Relaxed structures: CdAl2S3Se

One point defect at a time was put into CdAl2S3Se: Cd-on-Al antisite (site 1 of 2); S-on-Se antisite. The perfect cell has 35 atoms. Its lattice was held, and the atoms relaxed.

CdAl2S3Se (P1), relaxed in r2SCAN+rVV10:
35
Lattice="2.6607 8.398 -5.1395 8.3924 -2.8925 -5.1276 -8.4395 2.7453 -5.1341" pbc="T T T"
Al -0.117 8.3 -12.797
S 4.046 3.892 -11.633
S 1.367 7.05 -11.639
S -1.613 9.536 -11.639
Al 2.762 2.632 -10.269
Cd -0.109 5.5 -10.274
Cd 5.477 5.503 -10.274
Al -2.897 8.275 -10.275
Al 2.69 8.278 -10.275
S -1.566 1.35 -8.892
S 4.021 1.353 -8.892
S -1.638 6.996 -8.898
S 3.948 6.999 -8.898
Se 1.401 3.935 -8.801
Se 6.988 3.938 -8.8
Se -4.258 9.579 -8.807
Al 2.809 -0.095 -7.657
Al -2.85 5.549 -7.663
Al 2.736 5.552 -7.663
S 4.292 -1.345 -6.499
S 1.313 1.141 -6.499
S 6.899 1.144 -6.499
S -6.953 4.296 -6.505
S -1.367 4.299 -6.505
S 4.22 4.302 -6.505
S 1.24 6.788 -6.505
Al 5.615 -0.117 -5.136
Cd -8.429 2.746 -5.141
Cd -2.843 2.749 -5.141
Cd 2.744 2.752 -5.14
Al -0.044 5.527 -5.142
S 1.215 4.248 -3.764
Se -1.332 1.184 -3.667
Se 4.254 1.187 -3.667
Al 0.003 2.801 -2.529

A neutral Cd-on-Al antisite (site 1 of 2) in CdAl2S3Se (P1), 35-atom cell, spin-polarized, relaxed in r2SCAN:
35
Lattice="2.6736 8.4551 -5.1611 8.4481 -2.9185 -5.1519 -8.5018 2.7646 -5.1657" pbc="T T T"
Al -0.179 8.242 -12.912
S 1.271 6.926 -11.856
S 4.045 3.923 -11.756
S -1.581 9.519 -11.677
Al 2.78 2.656 -10.379
Cd 5.465 5.539 -10.378
Cd -0.125 5.584 -10.276
Al -2.893 8.329 -10.284
Cd 2.676 8.307 -10.336
S 4.095 1.39 -9.063
S -1.644 1.281 -8.959
Se 6.972 3.929 -8.957
Se 1.496 4.008 -8.866
S -1.651 7.057 -8.877
Se -4.229 9.714 -8.86
S 4.122 6.963 -8.798
Al 2.869 0.016 -7.778
Al -2.88 5.58 -7.699
Al 2.875 5.547 -7.627
S 1.424 1.319 -6.677
S -1.364 4.316 -6.597
S 4.275 -1.258 -6.519
S -7.083 4.383 -6.525
S 1.316 6.763 -6.516
S 6.905 1.206 -6.416
S 4.294 4.278 -6.421
Cd -2.838 2.758 -5.241
Al -0.06 5.54 -5.202
Cd 2.679 8.444 -5.164
Al 5.638 -0.108 -5.105
Cd 2.776 2.743 -5.098
S 1.122 4.204 -3.811
Se 4.27 1.171 -3.615
Se -1.509 1.283 -3.536
Al -0.106 2.874 -2.466

A neutral Cd-on-Al antisite (site 1 of 2) in CdAl2S3Se (P1), 35-atom cell, spin-polarized, relaxed in PBEsol:
35
Lattice="2.6332 8.3356 -5.1546 8.3374 -2.8794 -5.1401 -8.3925 2.7314 -5.1595" pbc="T T T"
Al -0.173 8.135 -12.889
S 1.288 6.807 -11.846
S 3.973 3.914 -11.746
S -1.585 9.44 -11.681
Al 2.741 2.62 -10.357
Cd -0.128 5.504 -10.275
Cd 5.391 5.464 -10.338
Al -2.861 8.219 -10.273
Cd 2.635 8.214 -10.318
S 4.076 1.393 -9.016
S -1.579 1.297 -8.925
Se 6.838 3.841 -8.901
S -1.593 6.979 -8.855
Se 1.423 3.928 -8.828
S 4.094 6.914 -8.771
Se -4.235 9.547 -8.824
Al 2.816 0.012 -7.76
Al -2.847 5.503 -7.689
Al 2.828 5.479 -7.622
S 1.364 1.342 -6.689
S -1.331 4.215 -6.6
S 4.228 -1.286 -6.525
S 4.261 4.183 -6.45
S -6.963 4.281 -6.546
S 1.266 6.714 -6.532
S 6.79 1.22 -6.442
Cd -2.787 2.714 -5.202
Al -0.06 5.462 -5.189
Cd 2.642 8.329 -5.161
Al 5.56 -0.109 -5.103
Cd 2.737 2.705 -5.109
S 1.158 4.172 -3.783
Se 4.164 1.13 -3.596
Se -1.53 1.211 -3.499
Al -0.102 2.819 -2.48

A neutral Cd-on-Al antisite (site 1 of 2) in CdAl2S3Se (P1), 35-atom cell, spin-polarized, relaxed in r2SCAN+rVV10:
35
Lattice="2.6607 8.398 -5.1395 8.3924 -2.8925 -5.1276 -8.4395 2.7453 -5.1341" pbc="T T T"
Al -0.161 8.189 -12.848
S 1.294 6.864 -11.813
S 4.011 3.92 -11.71
S -1.57 9.469 -11.627
Al 2.77 2.643 -10.327
Cd 5.426 5.516 -10.327
Cd 2.666 8.257 -10.285
Cd -0.114 5.555 -10.225
Al -2.863 8.27 -10.231
S 4.093 1.401 -8.999
S -1.605 1.295 -8.892
Se 6.912 3.897 -8.906
Se 1.476 3.973 -8.813
S -1.612 7.026 -8.813
Se -4.211 9.632 -8.805
S 4.12 6.948 -8.733
Al 2.849 0.022 -7.739
Al -2.853 5.542 -7.658
Al 2.864 5.514 -7.592
S 1.393 1.33 -6.66
S -1.335 4.264 -6.576
S 4.259 -1.261 -6.496
S -7.014 4.332 -6.504
S 1.297 6.733 -6.501
S 6.846 1.222 -6.402
S 4.285 4.228 -6.408
Cd -2.808 2.736 -5.206
Al -0.055 5.501 -5.177
Al 5.604 -0.101 -5.08
Cd 2.754 2.724 -5.076
Cd 2.664 8.389 -5.146
S 1.137 4.192 -3.777
Se 4.223 1.152 -3.588
Se -1.514 1.251 -3.497
Al -0.103 2.852 -2.456

A neutral S-on-Se antisite in CdAl2S3Se (P1), 35-atom cell, relaxed in r2SCAN:
35
Lattice="2.6736 8.4551 -5.1611 8.4481 -2.9185 -5.1519 -8.5018 2.7646 -5.1657" pbc="T T T"
Al -0.127 8.335 -12.856
S 4.083 3.901 -11.664
S 1.348 7.105 -11.66
S -1.616 9.569 -11.681
Al 2.756 2.695 -10.28
Cd -0.086 5.503 -10.27
Cd 5.518 5.544 -10.327
Al -2.933 8.316 -10.337
Al 2.697 8.34 -10.322
S -1.607 1.315 -8.967
S -1.688 7.008 -8.961
S 3.95 7.031 -8.957
S 4.009 1.356 -8.947
Se 7.051 3.965 -8.867
S 1.537 4.054 -8.927
Se -4.279 9.655 -8.873
Al 2.809 -0.093 -7.701
Al -2.89 5.577 -7.693
Al 2.747 5.555 -7.739
S 1.259 6.784 -6.555
S 4.301 -1.323 -6.525
S 1.316 1.141 -6.532
S 6.971 1.143 -6.481
S -1.394 4.33 -6.54
S 4.222 4.333 -6.534
S -7.03 4.386 -6.486
Cd -2.88 2.772 -5.165
Cd 2.755 2.758 -5.165
Al -0.051 5.551 -5.183
Cd 2.676 8.432 -5.194
Al 5.646 -0.122 -5.15
S 1.199 4.261 -3.802
Se -1.325 1.219 -3.692
Se 4.284 1.197 -3.684
Al -0.002 2.834 -2.528

A neutral S-on-Se antisite in CdAl2S3Se (P1), 35-atom cell, relaxed in PBEsol:
35
Lattice="2.6332 8.3356 -5.1546 8.3374 -2.8794 -5.1401 -8.3925 2.7314 -5.1595" pbc="T T T"
Al -0.133 8.221 -12.839
S 4.003 3.89 -11.667
S 1.348 6.966 -11.667
S -1.624 9.482 -11.686
Al 2.716 2.66 -10.263
Cd -0.087 5.43 -10.256
Cd 5.442 5.467 -10.306
Al -2.9 8.204 -10.321
Al 2.656 8.227 -10.308
S -1.546 1.326 -8.932
S 3.996 1.362 -8.912
S 1.471 3.978 -8.891
S -1.627 6.937 -8.928
S 3.935 6.959 -8.924
Se 6.907 3.879 -8.825
Se -4.276 9.491 -8.835
Al 2.77 -0.092 -7.688
Al -2.856 5.5 -7.684
Al 2.707 5.481 -7.726
S -1.357 4.229 -6.554
S 1.216 6.734 -6.566
S 4.266 -1.347 -6.535
S 1.275 1.17 -6.544
S 6.855 1.167 -6.491
S 4.186 4.231 -6.546
S -6.918 4.287 -6.502
Cd -2.841 2.738 -5.156
Cd 2.718 2.72 -5.155
Al -0.054 5.476 -5.174
Cd 2.639 8.314 -5.18
Al 5.571 -0.121 -5.139
S 1.223 4.226 -3.777
Se -1.357 1.173 -3.662
Se 4.18 1.15 -3.653
Al -0.005 2.793 -2.529

A neutral S-on-Se antisite in CdAl2S3Se (P1), 35-atom cell, relaxed in r2SCAN+rVV10:
35
Lattice="2.6607 8.398 -5.1395 8.3924 -2.8925 -5.1276 -8.4395 2.7453 -5.1341" pbc="T T T"
Al -0.115 8.282 -12.792
S 4.047 3.896 -11.619
S 1.362 7.039 -11.615
S -1.611 9.522 -11.636
Cd 5.486 5.514 -10.277
Al -2.903 8.261 -10.283
Al 2.688 8.287 -10.274
Al 2.744 2.681 -10.226
Cd -0.079 5.471 -10.215
S -1.57 1.327 -8.901
S 4.008 1.369 -8.884
S 1.515 4.015 -8.867
S -1.649 6.98 -8.896
S 3.949 7.004 -8.897
Se 6.991 3.929 -8.815
Se -4.26 9.576 -8.816
Al 2.796 -0.087 -7.662
Al -2.863 5.54 -7.653
Al 2.736 5.521 -7.701
S 4.289 -1.33 -6.506
S 1.295 1.154 -6.514
S 6.911 1.157 -6.464
S -6.963 4.335 -6.463
S -1.363 4.28 -6.524
S 4.213 4.286 -6.517
S 1.24 6.756 -6.539
Al -0.045 5.513 -5.158
Cd 2.661 8.377 -5.173
Al 5.611 -0.118 -5.125
Cd 2.738 2.744 -5.141
Cd -2.857 2.757 -5.139
S 1.215 4.251 -3.767
Se -1.33 1.199 -3.662
Se 4.239 1.178 -3.657
Al 0.001 2.816 -2.517
